Relaxed structures: Zr2PbC

One point defect at a time was put into Zr2PbC: C vacancy; Pb vacancy; Zr-on-Pb antisite. The perfect cell has 32 atoms. Its lattice was held, and the atoms relaxed.

A neutral C vacancy in Zr2PbC (P63/mmc), 32-atom cell, relaxed in r2SCAN:
{"group": "P-3m1", "cell": {"a": 6.816, "c": 14.85}, "sites": [["C", "1b", 0, 0, 0.5], ["C", "3e", 0, 0.5, 0], ["C", "3f", 0, 0.5, 0.5], ["Pb", "2d", "1/3", "2/3", 0.7491], ["Pb", "6i", 0.1664, 0.3328, 0.2497], ["Zr", "2d", "1/3", "2/3", 0.0826], ["Zr", "2d", "1/3", "2/3", 0.4188], ["Zr", "6i", 0.1664, 0.3329, 0.5824], ["Zr", "6i", 0.1726, 0.3452, 0.9158]]}

A neutral C vacancy in Zr2PbC (P63/mmc), 32-atom cell, relaxed in PBEsol:
{"group": "P-3m1", "cell": {"a": 6.74, "c": 14.778}, "sites": [["C", "1b", 0, 0, 0.5], ["C", "3e", 0, 0.5, 0], ["C", "3f", 0, 0.5, 0.5], ["Pb", "2d", "1/3", "2/3", 0.749], ["Pb", "6i", 0.1664, 0.3328, 0.2497], ["Zr", "2d", "1/3", "2/3", 0.0829], ["Zr", "2d", "1/3", "2/3", 0.4185], ["Zr", "6i", 0.1665, 0.3329, 0.5826], ["Zr", "6i", 0.1725, 0.3449, 0.9159]]}

A neutral Pb vacancy in Zr2PbC (P63/mmc), 32-atom cell, relaxed in r2SCAN:
{"group": "P-6m2", "cell": {"a": 6.816, "c": 14.85}, "sites": [["C", "2h", "1/3", "2/3", 0.2457], ["C", "6n", 0.3345, 0.1672, 0.2487], ["Pb", "1f", "2/3", "1/3", 0.5], ["Pb", "3j", 0.0013, 0.5007, 0], ["Pb", "3k", 0.1662, 0.3323, 0.5], ["Zr", "2g", 0, 0, 0.331], ["Zr", "2i", "2/3", "1/3", 0.1672], ["Zr", "6n", 0, 0.5, 0.3312], ["Zr", "6n", 0.1649, 0.3299, 0.1665]]}

A neutral Pb vacancy in Zr2PbC (P63/mmc), 32-atom cell, relaxed in PBEsol:
{"group": "P-6m2", "cell": {"a": 6.74, "c": 14.778}, "sites": [["C", "2g", 0, 0, 0.2458], ["C", "6n", 0.0007, 0.5003, 0.2485], ["Pb", "1d", "1/3", "2/3", 0.5], ["Pb", "3j", 0.1663, 0.3326, 0], ["Pb", "3k", 0.3341, 0.1671, 0.5], ["Zr", "2h", "1/3", "2/3", 0.167], ["Zr", "2i", "2/3", "1/3", 0.3309], ["Zr", "6n", 0.1666, 0.3331, 0.3311], ["Zr", "6n", 0.3362, 0.1681, 0.1663]]}

A neutral Zr-on-Pb antisite in Zr2PbC (P63/mmc), 32-atom cell, relaxed in r2SCAN:
{"group": "P-6m2", "cell": {"a": 6.816, "c": 14.85}, "sites": [["C", "2h", "1/3", "2/3", 0.2511], ["C", "6n", 0.3357, 0.1678, 0.2521], ["Pb", "1f", "2/3", "1/3", 0.5], ["Pb", "3j", 0.0012, 0.5006, 0], ["Pb", "3k", 0.1667, 0.3335, 0.5], ["Zr", "1a", 0, 0, 0], ["Zr", "2g", 0, 0, 0.3346], ["Zr", "2i", "2/3", "1/3", 0.1675], ["Zr", "6n", 0.1645, 0.329, 0.1689], ["Zr", "6n", 0.5002, 0.0004, 0.3334]]}

A neutral Zr-on-Pb antisite in Zr2PbC (P63/mmc), 32-atom cell, relaxed in PBEsol:
{"group": "P-6m2", "cell": {"a": 6.74, "c": 14.778}, "sites": [["C", "2h", "1/3", "2/3", 0.2502], ["C", "6n", 0.3351, 0.1675, 0.2513], ["Pb", "1f", "2/3", "1/3", 0.5], ["Pb", "3j", 0.0006, 0.5003, 0], ["Pb", "3k", 0.1667, 0.3334, 0.5], ["Zr", "1a", 0, 0, 0], ["Zr", "2g", 0, 0, 0.3341], ["Zr", "2i", "2/3", "1/3", 0.1671], ["Zr", "6n", 0.1649, 0.3298, 0.168], ["Zr", "6n", 0.5002, 0.0004, 0.333]]}
